Relaxed structures: Hf4ZrS9Se

In Hf4ZrS9Se, every Zr atom was replaced by Ti, V or Sn. Each began in the structure of Hf4ZrS9Se, and the atoms and the lattice relaxed within its symmetry.

Hf4ZrS9Se (P3m1), relaxed in rev-vdW-DF2 (VASP):
{"group": "P3m1", "cell": {"a": 3.634, "c": 29.301}, "sites": [["Hf", "1b", "1/3", "2/3", 0.2042], ["Hf", "1b", "1/3", "2/3", 0.4017], ["Hf", "1b", "1/3", "2/3", 0.7989], ["Hf", "1b", "1/3", "2/3", 0.9974], ["S", "1a", 0, 0, 0.3524], ["S", "1a", 0, 0, 0.5501], ["S", "1a", 0, 0, 0.7496], ["S", "1a", 0, 0, 0.9481], ["S", "1c", "2/3", "1/3", 0.0467], ["S", "1c", "2/3", "1/3", 0.2526], ["S", "1c", "2/3", "1/3", 0.451], ["S", "1c", "2/3", "1/3", 0.6505], ["S", "1c", "2/3", "1/3", 0.8482], ["Se", "1a", 0, 0, 0.1481], ["Zr", "1b", "1/3", "2/3", 0.6003]]}

Hf4ZrS9Se (P3m1), relaxed in r2SCAN+D3(BJ) (VASP):
{"group": "P3m1", "cell": {"a": 3.642, "c": 29.469}, "sites": [["Hf", "1b", "1/3", "2/3", 0.2042], ["Hf", "1b", "1/3", "2/3", 0.4017], ["Hf", "1b", "1/3", "2/3", 0.7989], ["Hf", "1b", "1/3", "2/3", 0.9974], ["S", "1a", 0, 0, 0.3534], ["S", "1a", 0, 0, 0.551], ["S", "1a", 0, 0, 0.7506], ["S", "1a", 0, 0, 0.9491], ["S", "1c", "2/3", "1/3", 0.0457], ["S", "1c", "2/3", "1/3", 0.2517], ["S", "1c", "2/3", "1/3", 0.45], ["S", "1c", "2/3", "1/3", 0.6496], ["S", "1c", "2/3", "1/3", 0.8472], ["Se", "1a", 0, 0, 0.1493], ["Zr", "1b", "1/3", "2/3", 0.6003]]}

Hf4SnS9Se (P3m1), relaxed in rev-vdW-DF2 (VASP):
{"group": "P3m1", "cell": {"a": 3.64, "c": 29.387}, "sites": [["Hf", "1b", "1/3", "2/3", 0.2038], ["Hf", "1b", "1/3", "2/3", 0.4006], ["Hf", "1b", "1/3", "2/3", 0.8001], ["Hf", "1b", "1/3", "2/3", 0.9978], ["S", "1a", 0, 0, 0.3515], ["S", "1a", 0, 0, 0.5493], ["S", "1a", 0, 0, 0.751], ["S", "1a", 0, 0, 0.9487], ["S", "1c", "2/3", "1/3", 0.0468], ["S", "1c", "2/3", "1/3", 0.252], ["S", "1c", "2/3", "1/3", 0.4496], ["S", "1c", "2/3", "1/3", 0.6513], ["S", "1c", "2/3", "1/3", 0.8491], ["Se", "1a", 0, 0, 0.1479], ["Sn", "1b", "1/3", "2/3", 0.6003]]}

Hf4SnS9Se (P3m1), relaxed in r2SCAN+D3(BJ) (VASP):
{"group": "P3m1", "cell": {"a": 3.64, "c": 29.569}, "sites": [["Hf", "1b", "1/3", "2/3", 0.2039], ["Hf", "1b", "1/3", "2/3", 0.4008], ["Hf", "1b", "1/3", "2/3", 0.7998], ["Hf", "1b", "1/3", "2/3", 0.9977], ["S", "1a", 0, 0, 0.3526], ["S", "1a", 0, 0, 0.5506], ["S", "1a", 0, 0, 0.7517], ["S", "1a", 0, 0, 0.9496], ["S", "1c", "2/3", "1/3", 0.0459], ["S", "1c", "2/3", "1/3", 0.2513], ["S", "1c", "2/3", "1/3", 0.4489], ["S", "1c", "2/3", "1/3", 0.6499], ["S", "1c", "2/3", "1/3", 0.848], ["Se", "1a", 0, 0, 0.1491], ["Sn", "1b", "1/3", "2/3", 0.6002]]}
